Cubic Mg2ScCu from first principles

Mg2ScCu was derived from Mg2ScPd (F-43m) by replacing Pd by Cu.

The geometry is from r2SCAN (500 eV cutoff) under symmetry constraints. Values from the hybrid HSE06 and PBEsol follow a separate relaxation.

Computing times, on virtual CPUs of a shared AMD EPYC server
Method | k-points | One run
r2SCAN | 9×9×9 | 24 s on 1 CPU
PBEsol | 9×9×9 | 16 s on 1 CPU
r2SCAN+SOC | 9×9×9 | 29 s on 1 CPU
HSE06 | 7×7×7 | 40 s on 2 CPUs
One run is the wall time to compute the 4-atom cell from scratch, at fixed geometry with those k-points, plus any analysis of its bands, orbitals and charges, which differs between methods.

The plasma energy is the unscreened one, from the bands' slopes on the Fermi surface, which was sampled on a fine grid of its own, and not on the k-mesh. It is not the plasmon's energy, which is shifted by transitions between bands. Among metals that have been measured, Drude fits to optical data mostly come within 10% of such values for simple and noble metals. They are up to about 40% lower for transition metals and their compounds, and lower still for strongly correlated ones. The resistivity is only the part that phonons cause in a perfect, ordered crystal, by the Boltzmann equation with harmonic phonons and no thermal expansion. In tests, half of 74 compounds measured 1.1 to 2 times r2SCAN's value, or 1.2 to 2.1 times PBEsol's, in part from their defects. A quarter measured more, carbides often several times as much, and a few about a third less than was computed. HSE06 tends to make a metal's bands too wide and its moments too large, so a GGA is often nearer to measurement.

The crystal is cubic, F-43m (No. 216), with a = 6.669 Å. Its sites are Mg 4b (0, 0, 1/2), 4c (1/4, 1/4, 1/4); Sc 4a (0, 0, 0); Cu 4d (1/4, 1/4, 3/4).

Property | Method and value
Formation energy (eV/atom) | r2SCAN gives −0.066, HSE06 gives −0.063, PBEsol gives −0.058
Volume per atom (Å³) | r2SCAN gives 18.54, HSE06 gives 18.98, PBEsol gives 18.17
Resistivity from phonons at 300 K (mean over directions), in μΩ cm | r2SCAN gives 20.9, PBEsol gives 22.1
Drude plasma energy (mean over directions), in eV | r2SCAN gives 3.85, PBEsol gives 3.77

It has no band gap in r2SCAN, and the states at the Fermi level are mainly Sc d. It has none in HSE06 either.

At 0 K, r2SCAN finds no imaginary vibration in a supercell of 256 atoms.